Crystal record: Ag2MgSnSTe3 (Cc)

This crystal was built from Ag2CdSnSTe3 (Cm) by rearranging the Ag and Cd atoms into a pattern of space group Cc, then replacing Cd by Mg.

Method
Our DFT code relaxed the cell in r2SCAN, with our DFT code's soft PAW datasets, plane waves to 500 eV, Gaussian smearing of 0.02 eV. A copy was also relaxed with the hybrid HSE06 (VASP) and PBEsol (our DFT code).

Computing times, on virtual CPUs of a shared AMD EPYC server
Method | k-points | One run
r2SCAN (our DFT code) | 4×4×3 | 2.5 min on 2 CPUs
PBEsol (our DFT code) | 4×4×3 | 2.5 min on 1 CPU
mBJ (VASP) | 4×4×3 | not given
HISS (our DFT code) | 2×2×2 | 89 s on 2 CPUs
HSE06 (VASP) | 2×2×2 | not given
One run is the wall time to compute the 16-atom cell from scratch, at fixed geometry with those k-points, plus any analysis of its bands, orbitals and charges, which differs between methods. Semilocal runs correct the energies, forces and stresses of HISS (our DFT code) and HSE06 (VASP) for a coarse k-mesh, and a single run's time leaves them out.

Spin-orbit coupling is left out of the properties listed below, though the crystal holds Te. The formation energy's elemental references include the S8 molecule. The HSE06 k-mesh is coarse, which can put its gap about 0.1 eV off.

Structure
The crystal is monoclinic (Cc). Its primitive cell in extended XYZ format, in Å:
16
Lattice="0.0805 -4.4906 6.1691 0.0805 4.4906 6.1691 -8.9193 0 -0.0109" pbc="T T T"
S -0.031 0.102 1.488
S -4.41 -0.102 7.652
Ag -4.46 1.928 6.161
Ag 0 2.563 6.166
Ag -6.689 0.054 2.782
Ag -2.149 -0.054 8.957
Mg -8.793 -2.439 6.163
Mg -4.333 -2.051 6.168
Sn -2.04 0.156 2.929
Sn -6.42 -0.156 9.093
Te -4.294 -0.045 1.295
Te -8.673 0.045 7.458
Te -6.566 -2.272 4.434
Te -2.227 2.318 4.582
Te -6.687 2.173 4.577
Te -2.106 -2.218 4.44

Properties
Property | Method and value
Band gap (eV) | r2SCAN gives 0.39, HSE06 gives 0.86, PBEsol gives 0.08
Formation energy (eV/atom) | r2SCAN gives −0.443, HSE06 gives −0.466, PBEsol gives −0.318
Volume per atom (Å³) | r2SCAN gives 30.89, HSE06 gives 31.02, PBEsol gives 29.89
Bulk modulus (GPa) | r2SCAN gives 41, PBEsol gives 42

In r2SCAN the valence edge is mainly Te p. The hybrid HISS in our DFT code disagrees on the band gap, giving 1.23 eV.

Stability
At 0 K, PBEsol finds no imaginary vibration at the zone centre.